Relaxed structures: GeO2

Hydrostatic pressure was applied to GeO2. The atoms and the lattice relaxed at each pressure.

GeO2 (P6222), at 4 GPa, relaxed in PBEsol (VASP) (doubtful):
{"group": "P6_222", "cell": {"a": 5.264, "c": 5.898}, "sites": [["Ge", "3c", 0, 0.5, "2/3"], ["O", "6j", 0.1925, 0.385, 0.5]]}

GeO2 (P6222), at 8 GPa, relaxed in PBEsol (VASP) (doubtful):
{"group": "P6_222", "cell": {"a": 5.115, "c": 5.973}, "sites": [["Ge", "3c", 0, 0.5, "2/3"], ["O", "6j", 0.1865, 0.373, 0.5]]}

GeO2 (P6222), at 12 GPa, relaxed in PBEsol (VASP) (doubtful):
{"group": "P6_222", "cell": {"a": 4.895, "c": 6.169}, "sites": [["Ge", "3c", 0, 0.5, "2/3"], ["O", "6j", 0.1781, 0.3563, 0.5]]}
